Crystal record: Mg2BiN (R-3m)

The starting structure is a calculated one from the Alexandria database (agm001967509).

The geometry is from r2SCAN (VASP, 520 eV cutoff) under symmetry constraints. Values from PBEsol (VASP) and the machine-learned potential PET-MAD-S 1.6 follow a separate relaxation.

Computing times, on virtual CPUs of a shared Intel Xeon server
Method | k-points | One run
r2SCAN (VASP) | 13×13×13 | 4.8 min on 1 CPU
PBEsol (VASP) | 13×13×13 | 1.9 min on 1 CPU
MS1 (VASP) | 13×13×13 | 4.5 min on 1 CPU
r2SCAN+D4 (VASP) | 13×13×13 | 4.8 min on 1 CPU
HSE06 (VASP) | 12×12×12 | 14 min on 16 CPUs
PET-MAD-S 1.6 | n/a | under 1 s on 1 CPU
One run is the wall time to compute the 4-atom cell from scratch, at fixed geometry with those k-points, plus any analysis of its bands, orbitals and charges, which differs between methods. HSE06 (VASP) takes its exact exchange from every second k-point along each axis.

The density of states is a broadened average over interpolated bands, and can be 20% or more from the value at the Fermi level itself.

The crystal is trigonal, R-3m (No. 166, hexagonal axes), with a = 3.305 Å, c = 22.219 Å. Its sites are N 3b (0, 0, 1/2); Mg 6c (0, 0, 0.2116); Bi 3a (0, 0, 0).

At 0 K, PBEsol finds no imaginary vibration at the zone centre.

Property | r2SCAN | PBEsol | PET-MAD-S 1.6
Formation energy (eV/atom) | −0.648 | −0.599 | −0.626
Volume per atom (Å³) | 17.51 | 17.42 | 17.57
Bulk modulus (GPa) | n/a | 75 | 67
Density of states at E_F (states/eV per atom) | 0.10 | 0.13 | n/a
Shear modulus (GPa) | n/a | 38 | 21
Highest phonon at Γ (cm⁻¹) | n/a | 456 | 441

It has no band gap in r2SCAN, and the states at the Fermi level are mainly Bi p. It has none in HSE06 either.